Relaxed structures: HfRu2IrO8

Biaxial strain was applied to HfRu2IrO8 in the (100) plane. Positive strain is tensile. Indices refer to the conventional cell of the ordered crystal (Pmmm). The atoms and the rest of the lattice relaxed, so that the only stress is the imposed one.

HfRu2IrO8 (Pmmm), +1.5% biaxial strain in the (100) plane, relaxed in PBE (Quantum ESPRESSO):
{"group": "Pmmm", "cell": {"a": 3.14, "b": 6.634, "c": 6.654}, "sites": [["Hf", "1g", 0, 0.5, 0.5], ["Ir", "1f", 0.5, 0.5, 0], ["O", "2m", 0, 0.3057, 0], ["O", "2n", 0, 0.1832, 0.5], ["O", "2s", 0.5, 0, 0.195], ["O", "2t", 0.5, 0.5, 0.3004], ["Ru", "1a", 0, 0, 0], ["Ru", "1d", 0.5, 0, 0.5]]}

HfRu2IrO8 (Pmmm), +3% biaxial strain in the (100) plane, relaxed in PBE (Quantum ESPRESSO):
{"group": "Pmmm", "cell": {"a": 3.111, "b": 6.732, "c": 6.752}, "sites": [["Hf", "1g", 0, 0.5, 0.5], ["Ir", "1f", 0.5, 0.5, 0], ["O", "2m", 0, 0.305, 0], ["O", "2n", 0, 0.1842, 0.5], ["O", "2s", 0.5, 0, 0.1953], ["O", "2t", 0.5, 0.5, 0.2995], ["Ru", "1a", 0, 0, 0], ["Ru", "1d", 0.5, 0, 0.5]]}

HfRu2IrO8 (Pmmm), +4.5% biaxial strain in the (100) plane, relaxed in PBE (Quantum ESPRESSO):
{"group": "Pmmm", "cell": {"a": 3.082, "b": 6.83, "c": 6.851}, "sites": [["Hf", "1g", 0, 0.5, 0.5], ["Ir", "1f", 0.5, 0.5, 0], ["O", "2m", 0, 0.3047, 0], ["O", "2n", 0, 0.1851, 0.5], ["O", "2s", 0.5, 0, 0.1955], ["O", "2t", 0.5, 0.5, 0.2988], ["Ru", "1a", 0, 0, 0], ["Ru", "1d", 0.5, 0, 0.5]]}

HfRu2IrO8 (Pmmm), +4.5% biaxial strain in the (100) plane, other dimensions held, relaxed in PBE (Quantum ESPRESSO):
{"group": "Pmmm", "cell": {"a": 3.17, "b": 6.83, "c": 6.851}, "sites": [["Hf", "1g", 0, 0.5, 0.5], ["Ir", "1f", 0.5, 0.5, 0], ["O", "2m", 0, 0.3079, 0], ["O", "2n", 0, 0.182, 0.5], ["O", "2s", 0.5, 0, 0.1918], ["O", "2t", 0.5, 0.5, 0.3013], ["Ru", "1a", 0, 0, 0], ["Ru", "1d", 0.5, 0, 0.5]]}
